Orthorhombic Ti2CuHg from first principles

This crystal was derived from TiAg (P4/nmm) by replacing Ag by Hg, then replacing 50% of the Hg by Cu in an ordered pattern.

Method
r2SCAN: meta-GGA DFT (our DFT code), gave the structure
HSE06: hybrid DFT (our DFT code), relaxed for itself
PBEsol: plane-wave DFT (our DFT code), relaxed for itself
MACE-MPA-0: machine-learned potential, relaxed for itself

Computing times, on virtual CPUs of a shared AMD EPYC server
Method | k-points | One run
r2SCAN (our DFT code) | 9×9×9 | 89 s on 1 CPU
PBEsol (our DFT code) | 9×9×9 | 66 s on 1 CPU
r2SCAN+SOC (our DFT code) | 9×9×9 | 3 min on 4 CPUs
HSE03 (our DFT code) | 7×7×7 | 44 s on 8 CPUs
HSE06 (our DFT code) | 7×7×7 | 42 s on 8 CPUs
MACE-MPA-0 | n/a | under 1 s on 1 CPU
One run is the wall time to compute the 8-atom cell from scratch, at fixed geometry with those k-points, plus any analysis of its bands, orbitals and charges, which differs between methods.

HSE06 tends to make a metal's bands too wide and its moments too large, so a GGA is often nearer to measurement. The density of states is a broadened average over interpolated bands, and can be 20% or more from the value at the Fermi level itself.

Structure
Orthorhombic, Imma (No. 74), with a = 4.019 Å, b = 4.164 Å, c = 15.823 Å
Ti 4e (0, 1/4, 0.6887), 4e (0, 1/4, 0.1881)
Cu 4e (0, 1/4, 0.4333)
Hg 4e (0, 3/4, 0.0612)

Properties
Property | Method and value
Formation energy (eV/atom) | r2SCAN gives −0.049, HSE06 gives −0.081, PBEsol gives −0.085, MACE-MPA-0 gives −0.028
Volume per atom (Å³) | r2SCAN gives 16.55, HSE06 gives 16.67, PBEsol gives 16.12, MACE-MPA-0 gives 16.81
Bulk modulus (GPa) | HSE06 gives 116, PBEsol gives 123, MACE-MPA-0 gives 103
Density of states within 0.4 eV of E_F (states/eV per atom) | r2SCAN gives 0.67, HSE06 gives 0.45, PBEsol gives 0.71
Shear modulus (GPa) | PBEsol gives 41, MACE-MPA-0 gives 33
Debye temperature from elasticity (K) | PBEsol gives 280, MACE-MPA-0 gives 251

It has no band gap in r2SCAN, and the states at the Fermi level are mainly Ti d. It has none in HSE03 or HSE06 either. Local-orbital LDA in the program SIESTA disagrees on the formation energy, giving −0.256 eV/atom.

Stability
At 0 K, r2SCAN finds no imaginary vibration at the zone centre.